Relaxed structures: ZrTiO4

Films of ZrTiO4 with (110) faces were cut to different thicknesses. Each has the bulk's composition, and bare surfaces. Indices refer to the conventional cell of the ordered crystal (C2/m). The in-plane lattice was held at the bulk's, and all atoms relaxed.

The (110) surface of ZrTiO4 (C2/m), 3.6 Å film, relaxed in PBEsol (Quantum ESPRESSO):
12
Lattice="7.7556 -0.0004 0 -1.952 5.4214 0 0 0 15.5266" pbc="T T F"
O 4.838 4.105 6.526
O 0.96 4.463 6.53
O 6.748 2.138 7.371
O 2.946 2.151 7.391
Ti 4.841 2.619 7.639
Zr 0.973 2.749 7.627
Zr 6.783 0.033 7.899
Ti 2.915 0.164 7.888
O 4.809 0.632 8.136
O 1.008 0.644 8.156
O 4.844 3.741 8.996
O 0.966 4.099 9

The (110) surface of ZrTiO4 (C2/m), 7.3 Å film, relaxed in PBEsol (Quantum ESPRESSO):
24
Lattice="7.7556 -0.0004 0 -1.952 5.4214 0 0 0 19.1533" pbc="T T F"
O 4.844 3.979 6.634
O 0.964 4.392 6.58
O 2.954 2.019 7.333
O 6.748 2.005 7.359
Zr 0.972 2.618 7.482
Ti 4.851 2.49 7.63
Ti 2.917 0.129 7.962
O 1.02 0.513 7.956
O 4.804 0.484 7.992
Zr 4.838 5.389 8.046
O 0.954 3.783 9.034
O 4.859 3.474 9.122
O 2.897 0.7 10.031
O 6.801 0.392 10.12
Zr 0.966 4.207 11.107
O -1.02 3.662 11.197
O 2.951 3.69 11.162
Ti 4.838 4.046 11.191
Ti 2.904 1.685 11.523
Zr 6.783 1.557 11.672
O 1.007 2.169 11.794
O 4.801 2.155 11.82
O 2.911 0.196 12.519
O 4.839 5.204 12.574

The (110) surface of ZrTiO4 (C2/m), 10.9 Å film, relaxed in PBEsol (Quantum ESPRESSO):
36
Lattice="7.7556 -0.0004 0 -1.952 5.4214 0 0 0 22.78" pbc="T T F"
O 4.856 3.952 6.647
O 0.962 4.367 6.567
O 6.754 1.923 7.319
O 2.958 1.953 7.298
Zr 0.971 2.552 7.413
Ti 4.863 2.427 7.596
Ti 2.923 0.077 7.972
O 4.808 0.425 8.029
O 1.026 0.476 8.009
Zr 4.845 5.324 8.102
O 0.943 3.696 8.976
O 4.879 3.364 9.104
O 2.917 0.582 10.116
O 6.795 0.214 10.192
Zr 0.97 4.067 11.012
O 2.953 3.555 11.11
O -1.013 3.547 11.183
Ti 4.846 3.936 11.156
Ti 2.91 1.63 11.624
O 1.013 2.019 11.597
O 4.802 2.011 11.67
Zr 6.785 1.498 11.768
O 0.961 5.352 12.588
O 4.838 4.983 12.664
O 2.876 2.202 13.676
O 6.812 1.87 13.804
Zr 2.911 0.242 14.678
Ti 6.785 0.068 14.808
O -1.026 5.09 14.771
O 2.947 5.141 14.751
Ti 2.893 3.138 15.184
Zr -0.972 3.014 15.367
O 1.001 3.643 15.461
O 4.797 3.613 15.482
O 2.9 1.614 16.133
O 6.793 1.199 16.213
